Relaxed structures from a DFT study of Sn on La's site in LaAlO3 (R-3c)

They can include metastable forms and reference structures, such as a clean host or a free molecule. Learned potentials proposed many of the starting structures, and made any amorphous part.

A periodic cell (Al40La39O120Sn, charge -1), relaxed in r2SCAN:
200
Lattice="-2.6844 -4.6495 13.1107 8.0532 7.7492 8.7405 -13.4219 1.5498 4.3702" pbc="T T T"
Al -0.001 0.001 0.01
La -5.371 0.001 3.276
O -2.882 0 3.278
Sn 0.005 -0.002 3.301
O -1.294 2.241 3.276
O 1.441 2.493 3.276
Al -2.676 1.547 4.366
Al -8.055 1.55 4.37
La -2.661 -1.536 5.443
La -0.002 3.075 5.442
O -6.789 0.634 5.46
O -1.445 0.658 5.506
O -9.466 0.91 5.462
O -4.111 0.921 5.463
O 1.291 0.927 5.507
O -7.887 3.099 5.463
La -5.364 3.097 5.461
O -2.533 3.106 5.465
O 2.852 3.103 5.46
Al 0 0.001 6.549
Al -10.745 0.005 6.558
Al -5.365 0.001 6.553
Al 2.683 4.648 6.552
O -6.626 -0.917 7.646
O -9.309 -0.643 7.644
O -3.945 -0.633 7.647
La -2.681 1.549 7.643
La -8.064 1.551 7.646
O 1.424 3.733 7.647
O -6.628 4.018 7.648
O -1.262 4.014 7.647
O 4.106 4.013 7.645
O -1.26 -0.913 7.655
O -10.838 1.548 7.651
O -0.16 1.548 7.66
O -5.531 1.551 7.65
O -9.308 3.741 7.653
O -3.947 3.737 7.65
La 5.373 6.201 7.652
Al -8.053 -1.549 8.74
Al -2.683 -1.547 8.738
Al -10.744 3.096 8.737
Al -5.369 3.101 8.741
Al 0.002 3.1 8.739
O -1.422 -2.463 9.83
O -4.109 -2.179 9.83
La -10.759 0.013 9.813
O -7.887 0.002 9.831
La -5.366 0.004 9.831
O -2.523 0.006 9.831
La -0.001 -0.001 9.828
O -9.468 2.192 9.839
O -4.108 2.189 9.835
O 1.261 2.185 9.837
O -6.789 2.468 9.836
O -1.424 2.472 9.837
La -8.059 4.648 9.831
O -5.207 4.652 9.833
La -2.686 4.652 9.833
O 0.165 4.65 9.83
La 2.691 4.65 9.834
O -1.422 6.831 9.828
O 3.939 6.832 9.832
O 1.259 7.118 9.83
O 6.603 7.093 9.782
O -13.265 -0.028 9.874
Al -5.368 -3.099 10.926
Al 2.685 1.549 10.927
Al -8.053 1.551 10.927
Al -2.685 1.553 10.926
Al -5.369 6.201 10.927
Al -0.001 6.199 10.923
Al 5.377 6.205 10.928
O -3.946 -3.736 12.005
O -10.902 -1.552 12.02
La -2.684 -1.553 12.023
La -13.425 -1.546 12.014
La -8.05 -1.55 12.022
O -5.532 -1.549 12.019
O -0.165 -1.55 12.018
O -9.314 0.633 12.017
O -3.948 0.638 12.014
O 1.424 0.631 12.018
O -12.001 0.913 12.028
O -6.63 0.915 12.018
O -1.261 0.918 12.018
La -10.741 3.1 12.015
O -8.212 3.099 12.024
La -5.369 3.108 12.023
O -2.849 3.101 12.021
La 0 3.101 12.017
O 2.518 3.098 12.021
O -6.631 5.286 12.018
O -1.263 5.282 12.014
O 4.096 5.284 12.01
O -3.946 5.566 12.018
O 1.418 5.564 12.018
O -0.163 7.749 12.014
O -5.529 7.752 12.007
La -2.689 7.753 12.023
Al -10.737 -0.001 13.11
Al -5.369 0.001 13.111
Al 0 -0.003 13.111
Al -8.053 4.652 13.112
Al -2.687 4.652 13.112
Al 2.685 4.653 13.11
O -2.529 -3.061 14.15
La -10.74 -3.099 14.202
O -7.885 -3.098 14.201
La -5.341 -3.112 14.224
O -9.475 -0.916 14.201
O -4.106 -0.9 14.2
O -12.158 -0.635 14.209
O -6.792 -0.629 14.206
O -1.422 -0.624 14.205
O -10.572 1.549 14.205
La -2.685 1.544 14.206
La -8.052 1.553 14.206
O -5.207 1.557 14.199
O 0.169 1.553 14.2
La 2.688 1.551 14.201
O -6.793 3.737 14.206
O -1.421 3.733 14.201
O 3.947 3.734 14.201
O -9.477 4.014 14.206
O -4.11 4.023 14.205
O 1.262 4.021 14.204
O -7.902 6.197 14.198
La -5.371 6.23 14.223
O -2.514 6.197 14.202
La -0.005 6.205 14.204
O 2.853 6.201 14.201
O -4.073 8.374 14.152
Al -8.053 -1.551 15.295
Al -2.684 -1.559 15.298
Al -13.423 -1.55 15.298
Al -5.368 3.103 15.297
Al 0.003 3.101 15.294
O -14.687 -2.465 16.375
O -9.321 -2.464 16.383
O -12.003 -2.185 16.392
O -6.641 -2.184 16.393
La -10.743 -0.005 16.394
O -8.221 0.001 16.388
La -5.36 -0.01 16.389
O -2.84 0.008 16.384
La 0 0 16.388
O -6.631 2.182 16.386
O -1.256 2.187 16.388
O -9.315 2.465 16.389
O -3.943 2.463 16.387
O 1.427 2.468 16.384
O -5.527 4.64 16.396
La -2.683 4.649 16.387
O -0.159 4.647 16.39
La -8.046 4.662 16.386
La 2.692 4.652 16.381
O 5.207 4.651 16.388
O -3.93 6.804 16.385
O -6.663 7.059 16.389
Al -2.682 1.548 17.48
Al -8.053 1.55 17.479
Al 2.686 1.552 17.479
Al -5.369 6.208 17.477
La -13.447 -1.567 18.593
O -12.163 0.629 18.573
O -6.795 0.637 18.574
O -1.426 0.63 18.573
O -9.478 0.917 18.573
O -4.109 0.919 18.572
O 1.26 0.919 18.569
O -7.892 3.099 18.573
La -5.37 3.104 18.569
O -2.516 3.098 18.573
La 0.004 3.099 18.573
O 2.846 3.103 18.567
O -4.105 5.279 18.572
O 1.261 5.285 18.574
O -6.788 5.555 18.579
O -1.423 5.57 18.575
Al -10.739 -0.001 19.665
Al -5.368 0.001 19.665
Al -8.051 4.651 19.666
Al -2.683 4.652 19.664
O -5.531 1.549 20.757
La -2.684 1.543 20.752
O -0.165 1.55 20.755
O -10.897 1.554 20.755
La -8.053 1.552 20.758
O -9.312 3.735 20.756
O -3.943 3.73 20.756
O 1.423 3.732 20.755
O -6.63 4.012 20.761
O -1.26 4.017 20.758
Al -5.368 3.099 21.849
Al 0.003 3.101 21.851
O -9.476 2.184 22.94
O -6.79 2.464 22.941
O -5.203 4.648 22.942
La -8.052 4.651 22.951

A periodic cell (Al40La39O120Sn, atomic moments summing to 0.9 μB), relaxed in r2SCAN:
200
Lattice="-2.6844 -4.6495 13.1107 8.0532 7.7492 8.7405 -13.4219 1.5498 4.3702" pbc="T T T"
Al 0.002 0.001 0.018
O -2.926 0.017 3.253
O -1.182 2.085 3.292
O 1.477 2.53 3.255
Sn 0.002 -0.003 3.67
Al -2.686 1.538 4.351
Al -8.054 1.557 4.374
O -1.404 0.569 5.407
O 1.194 0.941 5.413
O -7.866 3.11 5.446
O -6.784 0.642 5.463
O -9.468 0.944 5.503
O -4.093 0.925 5.471
La -5.366 3.103 5.454
O -2.49 3.085 5.451
La -0.001 3.141 5.454
O 2.85 3.087 5.474
Al -5.365 0.001 6.552
Al 0.001 0.003 6.6
Al 2.687 4.653 6.554
O -6.629 -0.912 7.645
O -1.251 -0.934 7.626
O -3.941 -0.634 7.638
La -8.028 1.544 7.638
O -5.526 1.55 7.648
O -0.187 1.551 7.635
O -9.306 3.688 7.639
O -3.941 3.728 7.638
O 1.423 3.731 7.642
O -6.626 4.016 7.641
O -1.261 4.022 7.644
La 5.38 6.208 7.647
O -9.319 -0.606 7.661
O -11.031 1.533 7.666
La -2.703 1.558 7.659
O 4.107 4.025 7.661
Al -2.684 -1.551 8.732
Al -8.05 -1.547 8.738
Al -10.748 3.111 8.723
Al -5.371 3.103 8.739
Al -0.004 3.102 8.735
O 6.579 7.098 9.738
O -1.421 -2.458 9.82
O -4.111 -2.178 9.82
La -10.701 -0.019 9.826
O -7.888 0 9.834
La -5.368 -0.003 9.839
O -2.519 0.011 9.811
O -13.205 0.054 9.775
O -9.51 2.165 9.824
O -4.111 2.181 9.829
O 1.254 2.176 9.824
O -6.803 2.471 9.824
O -1.43 2.476 9.828
O -5.205 4.649 9.828
La -8.053 4.653 9.829
La -2.686 4.656 9.835
O 0.168 4.652 9.825
La 2.688 4.656 9.83
O -1.419 6.835 9.822
O 3.928 6.81 9.825
O 1.256 7.123 9.833
La -0.006 -0.003 9.851
Al 2.678 1.546 10.92
Al -8.054 1.55 10.92
Al -2.685 1.551 10.925
Al -5.369 6.202 10.92
Al -0.002 6.199 10.923
Al 5.388 6.232 10.921
O -3.941 -3.737 11.984
La -8.038 -1.558 12.025
La -2.684 -1.566 12.018
O -0.162 -1.55 12.015
O -10.903 -1.546 12.015
O -5.525 -1.548 12.017
O -9.307 0.632 12.019
O -3.936 0.624 12.023
O 1.425 0.629 12.014
O -11.987 0.934 12.003
O -6.623 0.925 12.01
O -1.253 0.92 12.003
La -10.723 3.114 12.027
O -8.227 3.105 12.003
La -5.37 3.111 12.023
O -2.855 3.098 12.019
La -0.004 3.102 12.014
O 2.521 3.099 12.011
O -6.635 5.288 12.012
O -1.258 5.273 12.004
O 4.134 5.277 12.029
O -3.945 5.568 12.013
O 1.43 5.563 12.009
O -0.169 7.746 12.031
La 2.673 7.747 12.007
O -5.532 7.753 11.987
La -2.694 7.756 12.017
Al -10.735 0.002 13.107
Al -5.369 -0.002 13.113
Al -0.002 -0.003 13.11
Al 2.684 4.648 13.106
Al -8.045 4.655 13.112
Al -2.685 4.654 13.107
O -2.511 -3.042 14.105
O -4.062 8.351 14.107
La -10.737 -3.098 14.203
O -7.876 -3.101 14.204
La -5.324 -3.129 14.213
O -9.48 -0.92 14.201
O -4.13 -0.921 14.24
O -12.163 -0.627 14.196
O -6.806 -0.615 14.191
O -1.436 -0.604 14.195
O -10.574 1.55 14.198
La -8.055 1.548 14.196
La -2.688 1.545 14.197
La 2.681 1.548 14.201
O -5.201 1.556 14.2
O 0.169 1.554 14.194
O -6.8 3.715 14.187
O -1.423 3.73 14.195
O 3.943 3.733 14.2
O -9.482 4.011 14.193
O -4.112 4.034 14.207
O 1.26 4.018 14.197
O -7.871 6.185 14.242
O -2.488 6.201 14.191
La -0.003 6.206 14.201
O 2.844 6.201 14.199
La 5.336 6.182 14.194
La -5.361 6.257 14.211
Al -2.667 -1.578 15.291
Al -13.423 -1.549 15.291
Al -8.043 -1.549 15.288
Al -5.376 3.116 15.286
Al -0.001 3.102 15.287
Al -2.718 7.751 15.291
O -14.684 -2.469 16.353
O -9.302 -2.469 16.383
O -11.995 -2.19 16.38
O -6.595 -2.152 16.381
La -10.741 -0.007 16.392
O -8.219 0.001 16.385
La -5.374 0.031 16.373
O -2.869 -0.013 16.4
La 0.002 0.017 16.375
O -6.635 2.187 16.381
O -1.27 2.183 16.378
O -9.317 2.468 16.384
O -3.957 2.477 16.39
O 1.419 2.465 16.382
La -8.072 4.635 16.377
La -2.672 4.646 16.372
La 2.681 4.646 16.389
O 5.201 4.648 16.383
O -5.575 4.666 16.381
O -0.161 4.656 16.381
O -3.919 6.758 16.36
O -6.578 7.24 16.405
Al 2.682 1.546 17.474
Al -8.056 1.551 17.477
Al -2.689 1.556 17.477
Al -5.353 6.205 17.461
La -13.469 -1.57 18.585
O -12.169 0.626 18.575
O -6.788 0.63 18.565
O -1.422 0.64 18.568
O -9.477 0.926 18.573
O -4.107 0.922 18.573
O 1.258 0.909 18.566
O -7.881 3.108 18.563
La -5.368 3.105 18.57
O -2.522 3.105 18.569
La 0.003 3.099 18.575
O 2.84 3.1 18.559
O -4.118 5.295 18.578
O 1.262 5.285 18.57
O -6.792 5.605 18.562
O -1.42 5.563 18.572
Al -10.742 -0.009 19.658
Al -5.365 0.002 19.66
Al 2.686 4.649 19.661
Al -8.055 4.654 19.66
Al -2.684 4.651 19.663
O -9.318 3.726 20.745
O -6.626 4.02 20.742
O -10.909 1.538 20.756
La -8.058 1.552 20.755
O -5.536 1.551 20.751
La -2.685 1.557 20.759
O -0.174 1.554 20.75
O -3.945 3.733 20.75
O 1.423 3.734 20.753
O -1.262 4.018 20.76
La -5.368 6.18 20.77
Al -5.368 3.099 21.843
Al 0.004 3.101 21.849
O -9.477 2.178 22.928
O -6.789 2.465 22.93
O -5.201 4.66 22.919
La -8.057 4.647 22.954

A periodic cell (Al16La15O48Sn, charge +1), relaxed in r2SCAN:
80
Lattice="-5.3688 3.0997 8.7405 -5.3688 -3.0997 -8.7405 0 -6.1993 8.7405" pbc="T T T"
Sn -5.6 -2.975 -5.623
O -6.486 -2.559 -3.657
O -5.052 -4.737 -3.147
O -3.928 -2.172 -3.045
Al -5.316 -3.114 -2.207
O -6.761 -3.925 -1.253
La -5.346 -6.171 -1.116
La -8.073 -1.556 -1.068
O -5.629 -1.528 -1.121
La -2.696 -1.547 -1.092
O -4.059 -3.722 -0.904
Al -8.043 -4.637 -0.018
Al -2.673 -4.627 0.007
O -9.398 -0.992 0.913
O -6.666 -5.559 0.957
O -4.019 -0.899 0.987
O -7.802 -3.114 1.094
La -5.366 -3.093 1.092
O -5.079 -7.811 1.193
O -3.983 -5.325 1.191
O -2.407 -3.06 1.163
O -6.76 -0.599 1.23
O -1.256 -0.534 1.302
Al -5.338 -6.186 2.179
Al -8.129 -1.563 2.178
Al -2.683 -1.512 2.196
O -6.662 -7.228 3.108
O -5.621 -4.602 3.227
O -9.328 -2.583 3.185
O -3.969 -2.436 3.228
O -2.943 0.03 3.238
La -2.709 -4.685 3.29
La -8.064 -4.639 3.276
O -8.808 0.012 3.264
La -5.341 0.02 3.262
O -6.719 -2.085 3.38
O -1.138 -1.888 3.396
O -4.059 -6.737 3.459
Al -2.686 1.536 4.337
Al -2.761 -7.737 4.384
Al -10.689 -3.068 4.376
Al -5.371 -3.084 4.374
O -6.698 0.612 5.254
O -9.399 -4.078 5.358
O -4.038 -4.017 5.368
O -7.783 -6.271 5.45
La -5.348 -6.193 5.49
O -2.43 -6.194 5.485
O -6.719 -3.77 5.514
O -1.361 -3.721 5.485
O -5.151 -1.572 5.498
La -2.677 -1.553 5.458
La -8.048 -1.545 5.463
O -3.941 0.845 5.567
Al -8.043 -4.66 6.536
Al -2.675 -4.633 6.541
Al -5.373 -0.004 6.544
O -6.754 -0.833 7.546
O -9.389 -5.525 7.559
O -4.021 -5.52 7.573
O -8.25 -3.075 7.614
La -5.383 -3.074 7.625
O -2.882 -3.073 7.615
O -5.616 1.586 7.59
O -6.714 -5.287 7.728
O -1.325 -5.26 7.758
O -4.066 -0.653 7.771
Al -10.704 -6.188 8.726
Al -5.386 -6.184 8.734
O -6.684 -2.432 9.706
La -8.044 -4.63 9.795
O -5.167 -4.645 9.831
La -2.723 -4.598 9.77
La -5.347 -0.027 9.837
O -3.991 -2.229 9.927
Al -5.387 -3.097 10.911
O -6.795 -4.048 11.877
O -5.643 -1.53 11.988
O -4.048 -3.739 12.123
La -5.365 -3.098 14.193

A periodic cell (Al16La15O48Sn, charge -1), relaxed in r2SCAN:
80
Lattice="-5.3688 3.0997 8.7405 -5.3688 -3.0997 -8.7405 0 -6.1993 8.7405" pbc="T T T"
Sn -5.361 -3.145 -5.504
O -6.718 -2.443 -3.331
O -5.177 -4.717 -3.218
O -3.977 -2.24 -3.157
Al -5.359 -3.119 -2.202
O -6.723 -3.989 -1.176
La -5.368 -6.228 -1.09
La -8.036 -1.572 -1.11
O -5.554 -1.558 -1.106
La -2.675 -1.566 -1.091
O -4.042 -3.774 -0.983
Al -5.361 -0.018 -0.004
O -6.687 -5.555 0.979
O -9.342 -0.908 0.953
O -3.987 -0.904 0.971
O -5.17 -7.754 1.075
O -7.844 -3.128 1.111
La -5.359 -3.115 1.087
O -2.477 -3.139 1.104
O -4.005 -5.343 1.175
O -6.668 -0.709 1.188
O -1.322 -0.725 1.157
Al -5.362 -6.225 2.188
Al -8.053 -1.564 2.188
Al -2.672 -1.568 2.186
O -6.749 -7.035 3.192
O -9.404 -2.461 3.179
O -4.059 -2.43 3.166
La -8.049 -4.673 3.268
La -2.679 -4.663 3.263
O -5.564 -4.65 3.255
O -8.189 -0.001 3.252
La -5.374 -0.027 3.277
O -2.899 -0.01 3.257
O -4.014 -6.829 3.383
O -1.4 -2.285 3.396
O -6.736 -2.234 3.4
Al -5.357 -3.12 4.368
Al -8.057 1.526 4.365
Al -2.666 1.523 4.363
O -9.356 -4.013 5.338
O -3.984 -4.015 5.334
La -5.357 -6.253 5.438
La -8.071 -1.558 5.447
La -2.655 -1.56 5.446
O -6.68 0.633 5.353
O -7.852 -6.227 5.484
O -2.472 -6.234 5.484
O -5.148 -1.584 5.479
O -4.008 0.856 5.545
O -6.668 -3.803 5.565
O -1.302 -3.819 5.563
Al -8.048 -4.667 6.554
Al -2.68 -4.669 6.553
Al -5.36 -0.023 6.552
O -9.424 -5.535 7.542
O -4.058 -5.531 7.538
O -6.723 -0.897 7.55
O -8.252 -3.104 7.62
La -5.363 -3.12 7.649
O -2.881 -3.101 7.623
O -5.556 1.541 7.623
O -6.741 -5.323 7.773
O -1.378 -5.334 7.768
O -4.04 -0.667 7.758
Al -8.048 -1.573 8.733
Al -2.682 -1.566 8.739
Al -5.362 3.081 8.743
O -6.688 -2.473 9.72
La -8.063 -4.682 9.845
O -5.15 -4.683 9.848
La -5.352 0 9.842
La -2.652 -4.672 9.859
O -4.004 -2.244 9.919
Al -5.359 -3.123 10.919
O -6.717 -3.987 11.928
O -5.562 -1.567 11.998
O -4.046 -3.777 12.131
Al -5.364 -0.015 13.105
La -5.363 -3.114 14.205

A periodic cell (Al40La39O120Sn, charge -1), relaxed in r2SCAN:
200
Lattice="-2.6844 -4.6495 13.1107 8.0532 7.7492 8.7405 -13.4219 1.5498 4.3702" pbc="T T T"
Al -0.006 0.003 0.009
Sn -0.024 -0.003 3.243
O -1.331 2.248 3.249
La -5.38 0.001 3.283
O -2.902 0.003 3.28
O 1.408 2.497 3.317
Al -2.682 1.546 4.374
Al -8.062 1.55 4.376
La -2.66 -1.533 5.45
O -6.763 0.637 5.425
La -0.004 3.066 5.449
O -1.426 0.666 5.487
O -9.44 0.895 5.498
O -4.089 0.913 5.501
O -7.875 3.095 5.476
La -5.368 3.095 5.47
O -2.52 3.106 5.472
O 2.867 3.101 5.473
O 1.321 0.919 5.553
Al -10.751 0.006 6.565
Al -5.372 0.001 6.559
Al -0.005 0 6.55
Al 2.675 4.647 6.559
Al -2.691 4.651 6.56
O -6.667 -0.906 7.616
O -1.299 -0.902 7.632
La -2.687 1.549 7.647
O -10.857 1.555 7.648
O -3.976 3.742 7.63
O 1.395 3.736 7.629
O -9.339 3.751 7.632
O -9.349 -0.646 7.688
O -3.986 -0.634 7.694
La -8.076 1.549 7.656
O -5.558 1.554 7.651
O -0.183 1.552 7.664
O -6.659 4.019 7.686
O -1.291 4.017 7.682
O 4.077 4.016 7.681
La 5.362 6.203 7.655
Al -8.06 -1.548 8.746
Al -2.69 -1.547 8.744
Al -10.752 3.093 8.745
Al -5.374 3.101 8.747
Al -0.005 3.1 8.746
O -1.395 -2.459 9.799
La -10.766 0.016 9.816
O -7.871 0 9.841
La -5.371 0.004 9.84
O -2.51 0.002 9.844
La -0.002 -0.002 9.835
O -9.442 2.194 9.809
O -4.09 2.187 9.811
O 1.279 2.185 9.815
La -8.062 4.647 9.837
O -5.194 4.649 9.844
La -2.69 4.649 9.836
O 0.178 4.648 9.841
La 2.685 4.651 9.838
O -1.399 6.832 9.798
O 3.968 6.837 9.798
O 6.637 7.09 9.834
O -4.081 -2.189 9.871
O -13.254 -0.04 9.896
O -6.768 2.463 9.872
O -1.406 2.468 9.869
O 1.286 7.108 9.869
Al -5.376 -3.097 10.931
Al -8.06 1.551 10.932
Al -2.691 1.554 10.931
Al 2.679 1.55 10.934
Al -5.376 6.201 10.933
Al -0.007 6.2 10.929
Al 5.368 6.204 10.933
La -13.432 -1.543 12.02
O -10.929 -1.547 12.02
La -8.064 -1.548 12.021
O -5.559 -1.544 12.018
La -2.696 -1.548 12.029
O -0.192 -1.544 12.019
O -9.351 0.64 11.989
O -3.98 0.645 11.993
O 1.395 0.635 11.999
La -10.746 3.096 12.025
O -8.235 3.103 12.026
La -5.379 3.107 12.03
O -2.875 3.105 12.023
La -0.009 3.101 12.023
O 2.493 3.101 12.024
O -6.662 5.29 11.996
O -1.297 5.29 11.991
O 4.058 5.293 11.981
O -5.557 7.755 12.01
La -2.697 7.753 12.025
O -0.189 7.753 12.014
O -3.988 -3.737 12.053
O -12.04 0.911 12.075
O -6.666 0.914 12.059
O -1.293 0.92 12.056
O -3.979 5.567 12.056
O 1.381 5.563 12.06
Al -10.743 -0.001 13.115
Al -5.375 0.001 13.117
Al -0.006 -0.002 13.117
Al -8.059 4.652 13.118
Al -2.694 4.652 13.118
Al 2.679 4.654 13.116
O -4.055 8.381 14.131
La -10.744 -3.099 14.207
O -7.871 -3.101 14.212
La -5.352 -3.106 14.225
O -2.514 -3.071 14.17
O -9.448 -0.915 14.166
O -4.083 -0.901 14.169
O -6.767 -0.638 14.243
O -1.403 -0.629 14.237
O -10.557 1.546 14.216
La -2.688 1.546 14.213
La -8.057 1.55 14.214
O -5.194 1.553 14.21
O 0.181 1.551 14.21
La 2.684 1.552 14.206
O -6.775 3.736 14.183
O -1.402 3.733 14.176
O 3.97 3.736 14.172
O -9.458 4.013 14.24
O -4.091 4.015 14.238
O 1.284 4.014 14.24
O -7.886 6.196 14.207
La -5.373 6.223 14.225
O -2.504 6.194 14.213
La -0.009 6.205 14.21
O 2.869 6.198 14.211
O -12.13 -0.645 14.25
Al -8.06 -1.55 15.3
Al -2.69 -1.556 15.304
Al -13.43 -1.548 15.304
Al -5.373 3.101 15.303
Al -0.003 3.102 15.301
O -14.728 -2.455 16.347
O -9.361 -2.454 16.355
O -12.046 -2.188 16.441
O -6.68 -2.188 16.435
La -10.752 -0.005 16.399
O -8.246 0.004 16.388
La -5.37 -0.009 16.396
O -2.868 0.011 16.385
La -0.008 -0.001 16.396
O -6.66 2.188 16.368
O -1.287 2.191 16.369
O -9.344 2.467 16.425
O -3.971 2.466 16.423
O 1.395 2.47 16.424
O -5.552 4.644 16.397
La -8.055 4.664 16.395
La -2.692 4.652 16.394
O -0.186 4.65 16.393
La 2.681 4.659 16.388
O 5.182 4.655 16.388
O -3.966 6.813 16.361
O -6.699 7.059 16.431
Al -8.06 1.55 17.486
Al -2.688 1.546 17.487
Al 2.679 1.553 17.485
Al -5.374 6.21 17.484
O -12.144 0.629 18.548
O -1.409 0.627 18.549
O -4.079 5.278 18.54
O 1.289 5.29 18.538
La -13.445 -1.566 18.601
O -6.78 0.635 18.552
O -9.461 0.911 18.604
O -4.093 0.915 18.604
O 1.277 0.914 18.603
O -7.88 3.094 18.586
La -5.374 3.105 18.574
O -2.502 3.094 18.586
La 0 3.102 18.577
O 2.86 3.099 18.58
O -6.764 5.544 18.616
O -1.396 5.56 18.615
Al -10.745 0.001 19.672
Al -8.058 4.651 19.671
Al -2.69 4.653 19.671
O -9.347 3.744 20.734
O -3.981 3.74 20.731
O 1.381 3.743 20.724
La -2.692 1.548 20.757
O -10.92 1.559 20.757
La -8.062 1.552 20.764
O -5.557 1.552 20.76
O -0.191 1.554 20.758
O -6.667 4.011 20.803
O -1.3 4.017 20.804
Al -5.375 3.1 21.855
Al -0.005 3.103 21.856
O -9.457 2.185 22.916
O -6.77 2.458 22.977
O -5.19 4.644 22.956
La -8.056 4.654 22.95

A periodic cell (Al16La15O48Sn, atomic moments summing to 0.9 μB), relaxed in r2SCAN:
80
Lattice="-5.3688 3.0997 8.7405 -5.3688 -3.0997 -8.7405 0 -6.1993 8.7405" pbc="T T T"
Sn -5.594 -3.076 -5.118
O -4.215 -2.302 -3.528
O -6.81 -2.548 -3.309
O -5.273 -4.686 -3.234
Al -5.348 -3.123 -2.165
O -3.855 -3.703 -1.178
O -5.408 -1.518 -1.206
La -5.348 -6.218 -1.106
La -8.057 -1.557 -1.089
La -2.636 -1.517 -1.088
O -6.56 -3.954 -0.994
Al -8.042 -4.655 -0.007
O -5.285 -7.664 0.94
O -4.15 -5.254 0.999
O -6.801 -0.719 0.953
O -1.487 -0.644 0.951
O -8.022 -3.104 1.077
La -5.369 -3.104 1.089
O -2.519 -3.107 1.129
O -9.458 -0.859 1.111
O -4.142 -0.941 1.12
O -6.841 -5.52 1.214
Al -5.327 -6.235 2.154
Al -8.056 -1.529 2.174
Al -2.663 -1.524 2.163
O -3.817 -6.856 3.111
O -6.545 -2.27 3.143
La -2.669 -4.695 3.231
O -7.928 0.003 3.244
La -5.373 -0.002 3.242
O -2.815 0.021 3.237
O -6.488 -7.244 3.324
O -5.413 -4.715 3.315
La -8.037 -4.599 3.256
O -3.856 -2.468 3.341
O -1.148 -2.016 3.255
O -9.209 -2.432 3.372
Al -10.703 -3.085 4.355
Al -5.355 -3.108 4.353
O -1.472 -3.786 5.318
O -7.891 -6.226 5.435
O -2.706 -6.223 5.446
O -6.828 -3.75 5.372
La -8.034 -1.53 5.434
O -5.314 -1.523 5.41
O -4.143 0.911 5.38
La -5.339 -6.171 5.454
O -9.511 -4.034 5.491
La -2.726 -1.613 5.465
O -4.151 -3.944 5.563
O -6.855 0.699 5.566
Al -8.033 -4.651 6.531
Al -2.676 -4.655 6.536
Al -5.362 0.002 6.542
O -1.196 -5.352 7.495
O -3.878 -0.689 7.528
O -6.561 -5.283 7.567
O -8.143 -3.088 7.612
O -2.67 -3.101 7.634
O -9.243 -5.56 7.665
O -3.879 -5.506 7.737
La -5.364 -3.095 7.661
O -6.557 -0.9 7.713
O -5.399 1.533 7.654
Al -5.348 -6.204 8.716
Al -8.027 -1.546 8.729
Al -10.715 -6.19 8.752
O -4.154 -2.235 9.707
La -8.076 -4.71 9.825
La -2.648 -4.645 9.822
La -5.325 0.064 9.835
O -5.282 -4.685 9.866
O -6.839 -2.492 9.875
Al -5.354 -3.087 10.904
O -3.852 -3.697 11.933
O -5.443 -1.468 11.929
O -6.529 -3.927 12.136
Al -8.041 -4.661 13.053
Al -2.706 -4.648 13.085
La -5.372 -3.1 14.199

A periodic cell (Al16La15O48Sn, charge +1), relaxed in HSE06:
80
Lattice="-5.3688 3.0997 8.7405 -5.3688 -3.0997 -8.7405 0 -6.1993 8.7405" pbc="T T T"
Sn -5.368 -3.103 -4.923
O -5.071 -4.569 -3.325
O -6.791 -2.612 -3.315
O -4.237 -2.103 -3.319
Al -5.367 -3.101 -2.07
La -5.352 -6.235 -1.085
O -6.582 -4.099 -1.069
O -3.902 -3.657 -1.068
La -8.09 -1.552 -1.082
O -5.622 -1.564 -1.057
La -2.662 -1.519 -1.081
Al -8.046 -4.668 0.017
Al -2.674 -4.639 0.016
Al -5.385 -0.001 0.017
O -5.135 -7.687 0.936
O -9.46 -0.998 0.947
O -1.505 -0.597 0.948
O -4.133 -5.217 1.081
O -7.825 -3.103 1.071
La -5.37 -3.1 1.126
O -4.144 -0.967 1.081
O -6.838 -5.645 1.193
O -2.424 -3.095 1.183
O -6.834 -0.553 1.196
Al -5.318 -6.265 2.166
Al -8.133 -1.562 2.167
Al -2.652 -1.477 2.166
O -3.854 -6.742 3.225
O -9.281 -2.596 3.225
O -2.973 0.019 3.242
O -6.374 -7.511 3.286
O -5.575 -4.703 3.316
La -2.7 -4.666 3.255
La -8.055 -4.63 3.256
O -3.884 -2.492 3.305
O -6.649 -2.132 3.308
O -1.051 -1.771 3.287
O -8.678 -0.034 3.294
La -5.35 -0.008 3.257
Al -2.721 -7.719 4.35
Al -10.692 -3.086 4.35
Al -5.368 -3.103 4.383
Al -2.693 1.5 4.353
O -7.79 -6.232 5.384
O -2.499 -6.193 5.443
O -1.439 -3.623 5.395
O -6.874 0.568 5.395
La -5.364 -6.126 5.499
O -9.485 -4.032 5.451
O -4.109 -4.008 5.481
O -6.783 -3.732 5.483
La -7.99 -1.597 5.499
La -2.752 -1.587 5.495
O -5.207 -1.549 5.467
O -4.117 0.937 5.457
Al -8.047 -4.666 6.541
Al -2.676 -4.64 6.541
Al -5.384 -0.002 6.541
O -9.301 -5.622 7.558
O -3.94 -5.602 7.632
O -1.226 -5.252 7.562
O -8.246 -3.101 7.642
O -6.623 -0.931 7.65
O -3.926 -0.624 7.634
O -5.582 1.549 7.575
O -6.632 -5.283 7.655
La -5.367 -3.103 7.689
O -2.856 -3.114 7.665
La -8.084 -4.658 9.811
La -2.669 -4.68 9.813
O -5.15 -4.64 9.811
O -6.815 -2.515 9.82
O -4.137 -2.136 9.823
La -5.352 0.025 9.811
Al -5.369 -3.102 10.903
O -6.619 -4.114 11.988
O -3.873 -3.687 11.99
O -5.618 -1.523 11.999
La -5.369 -3.103 14.195
Al -5.368 -3.1 17.468
